Relaxed structures: FeIr3AgRh11

A second Ag atom was put on Rh sites at different distances from the first, in Ag-doped FeIr3Rh12. All runs used one cell of 16 atoms, in which the atoms and the lattice relaxed.

FeIr3AgRh11 (P4/mmm), spin-polarized, relaxed in r2SCAN:
{"group": "P4/mmm", "cell": {"a": 3.826, "c": 15.247}, "sites": [["Ag", "1c", 0.5, 0.5, 0], ["Fe", "1a", 0, 0, 0], ["Ir", "1b", 0, 0, 0.5], ["Ir", "2g", 0, 0, 0.251], ["Rh", "1d", 0.5, 0.5, 0.5], ["Rh", "2h", 0.5, 0.5, 0.2499], ["Rh", "4i", 0, 0.5, 0.1283], ["Rh", "4i", 0, 0.5, 0.375]]}

FeIr3AgRh11 (P4/mmm), spin-polarized, relaxed in PBEsol:
{"group": "P4/mmm", "cell": {"a": 3.802, "c": 15.156}, "sites": [["Ag", "1c", 0.5, 0.5, 0], ["Fe", "1a", 0, 0, 0], ["Ir", "1b", 0, 0, 0.5], ["Ir", "2g", 0, 0, 0.2503], ["Rh", "1d", 0.5, 0.5, 0.5], ["Rh", "2h", 0.5, 0.5, 0.2496], ["Rh", "4i", 0, 0.5, 0.1276], ["Rh", "4i", 0, 0.5, 0.3748]]}

FeIr3Ag2Rh10 (Pmm2), close pair, spin-polarized, relaxed in r2SCAN:
{"group": "Pmm2", "cell": {"a": 3.828, "b": 3.843, "c": 15.382}, "sites": [["Ag", "1b", 0, 0.5, 0.8761], ["Ag", "1d", 0.5, 0.5, 0.0023], ["Fe", "1a", 0, 0, 0.0089], ["Ir", "1a", 0, 0, 0.2522], ["Ir", "1a", 0, 0, 0.4987], ["Ir", "1a", 0, 0, 0.7426], ["Rh", "1b", 0, 0.5, 0.1308], ["Rh", "1b", 0, 0.5, 0.3746], ["Rh", "1b", 0, 0.5, 0.6225], ["Rh", "1c", 0.5, 0, 0.13], ["Rh", "1c", 0.5, 0, 0.3751], ["Rh", "1c", 0.5, 0, 0.6221], ["Rh", "1c", 0.5, 0, 0.8704], ["Rh", "1d", 0.5, 0.5, 0.2511], ["Rh", "1d", 0.5, 0.5, 0.4989], ["Rh", "1d", 0.5, 0.5, 0.7437]]}

FeIr3Ag2Rh10 (Pmm2), close pair, spin-polarized, relaxed in PBEsol:
{"group": "Pmm2", "cell": {"a": 3.806, "b": 3.818, "c": 15.283}, "sites": [["Ag", "1b", 0, 0.5, 0.8765], ["Ag", "1d", 0.5, 0.5, 0.0024], ["Fe", "1a", 0, 0, 0.008], ["Ir", "1a", 0, 0, 0.2515], ["Ir", "1a", 0, 0, 0.4988], ["Ir", "1a", 0, 0, 0.7436], ["Rh", "1b", 0, 0.5, 0.1299], ["Rh", "1b", 0, 0.5, 0.3745], ["Rh", "1b", 0, 0.5, 0.6229], ["Rh", "1c", 0.5, 0, 0.1294], ["Rh", "1c", 0.5, 0, 0.3748], ["Rh", "1c", 0.5, 0, 0.6225], ["Rh", "1c", 0.5, 0, 0.8709], ["Rh", "1d", 0.5, 0.5, 0.2507], ["Rh", "1d", 0.5, 0.5, 0.4989], ["Rh", "1d", 0.5, 0.5, 0.7445]]}

FeIr3Ag2Rh10 (P4mm), middle pair, spin-polarized, relaxed in r2SCAN:
{"group": "P4mm", "cell": {"a": 3.846, "c": 15.298}, "sites": [["Ag", "1b", 0.5, 0.5, 0.2504], ["Ag", "1b", 0.5, 0.5, 0.9977], ["Fe", "1a", 0, 0, 0.9991], ["Ir", "1a", 0, 0, 0.2509], ["Ir", "1a", 0, 0, 0.5014], ["Ir", "1a", 0, 0, 0.7489], ["Rh", "1b", 0.5, 0.5, 0.5018], ["Rh", "1b", 0.5, 0.5, 0.7505], ["Rh", "2c", 0, 0.5, 0.1232], ["Rh", "2c", 0, 0.5, 0.3797], ["Rh", "2c", 0, 0.5, 0.626], ["Rh", "2c", 0, 0.5, 0.8708]]}

FeIr3Ag2Rh10 (P4mm), middle pair, spin-polarized, relaxed in PBEsol:
{"group": "P4mm", "cell": {"a": 3.82, "c": 15.204}, "sites": [["Ag", "1b", 0.5, 0.5, 0.2505], ["Ag", "1b", 0.5, 0.5, 0.9976], ["Fe", "1a", 0, 0, 0.9996], ["Ir", "1a", 0, 0, 0.2493], ["Ir", "1a", 0, 0, 0.5013], ["Ir", "1a", 0, 0, 0.7499], ["Rh", "1b", 0.5, 0.5, 0.5015], ["Rh", "1b", 0.5, 0.5, 0.7507], ["Rh", "2c", 0, 0.5, 0.1227], ["Rh", "2c", 0, 0.5, 0.3795], ["Rh", "2c", 0, 0.5, 0.6261], ["Rh", "2c", 0, 0.5, 0.8715]]}

FeIr3Ag2Rh10 (Pmm2), far pair, spin-polarized, relaxed in r2SCAN:
{"group": "Pmm2", "cell": {"a": 3.836, "b": 3.844, "c": 15.36}, "sites": [["Ag", "1b", 0, 0.5, 0.6249], ["Ag", "1d", 0.5, 0.5, 0.0014], ["Fe", "1a", 0, 0, 0.0018], ["Ir", "1a", 0, 0, 0.2499], ["Ir", "1a", 0, 0, 0.4945], ["Ir", "1a", 0, 0, 0.7547], ["Rh", "1b", 0, 0.5, 0.1281], ["Rh", "1b", 0, 0.5, 0.3734], ["Rh", "1b", 0, 0.5, 0.8726], ["Rh", "1c", 0.5, 0, 0.1288], ["Rh", "1c", 0.5, 0, 0.3724], ["Rh", "1c", 0.5, 0, 0.6239], ["Rh", "1c", 0.5, 0, 0.8751], ["Rh", "1d", 0.5, 0.5, 0.249], ["Rh", "1d", 0.5, 0.5, 0.4949], ["Rh", "1d", 0.5, 0.5, 0.7547]]}

FeIr3Ag2Rh10 (Pmm2), far pair, spin-polarized, relaxed in PBEsol:
{"group": "Pmm2", "cell": {"a": 3.81, "b": 3.821, "c": 15.258}, "sites": [["Ag", "1b", 0, 0.5, 0.6251], ["Ag", "1d", 0.5, 0.5, 0.0013], ["Fe", "1a", 0, 0, 0.0014], ["Ir", "1a", 0, 0, 0.2492], ["Ir", "1a", 0, 0, 0.4948], ["Ir", "1a", 0, 0, 0.755], ["Rh", "1b", 0, 0.5, 0.1274], ["Rh", "1b", 0, 0.5, 0.3732], ["Rh", "1b", 0, 0.5, 0.8734], ["Rh", "1c", 0.5, 0, 0.1278], ["Rh", "1c", 0.5, 0, 0.3724], ["Rh", "1c", 0.5, 0, 0.6244], ["Rh", "1c", 0.5, 0, 0.8757], ["Rh", "1d", 0.5, 0.5, 0.2487], ["Rh", "1d", 0.5, 0.5, 0.495], ["Rh", "1d", 0.5, 0.5, 0.7552]]}
